Relaxed structures: HfSeTe

In HfSeTe, one Se atom in 9 was replaced by Sb or Bi. All runs used one cell of 27 atoms, in which the atoms and the lattice relaxed.

Sb substituting for Se in HfSeTe (P3m1), 1 in 9, relaxed in PBE+D3(BJ) (GPAW):
{"group": "R3m", "cell": {"a": 11.38, "c": 19.151}, "sites": [["Hf", "9b", 0.2218, 0.4435, 0.4502], ["Hf", "9b", 0.2221, 0.4441, 0.7835], ["Hf", "9b", 0.2222, 0.4444, 0.1171], ["Sb", "3a", 0, 0, 0.8771], ["Se", "3a", 0, 0, 0.1954], ["Se", "3a", 0, 0, 0.5292], ["Se", "18c", 0.0005, 0.3346, 0.8626], ["Te", "9b", 0.1109, 0.2217, 0.3522], ["Te", "9b", 0.1109, 0.5555, 0.6856], ["Te", "9b", 0.111, 0.5555, 0.3522]]}

Bi substituting for Se in HfSeTe (P3m1), 1 in 9, relaxed in PBE+D3(BJ) (GPAW):
{"group": "R3m", "cell": {"a": 11.382, "c": 19.264}, "sites": [["Bi", "3a", 0, 0, 0.5473], ["Hf", "9b", 0.2205, 0.441, 0.115], ["Hf", "9b", 0.222, 0.4441, 0.4503], ["Hf", "9b", 0.2222, 0.1111, 0.1175], ["Se", "3a", 0, 0, 0.196], ["Se", "3a", 0, 0, 0.8617], ["Se", "18c", 0.0001, 0.3338, 0.5289], ["Te", "9b", 0.1101, 0.2203, 0.0189], ["Te", "9b", 0.1101, 0.5551, 0.3534], ["Te", "9b", 0.1105, 0.5552, 0.0188]]}
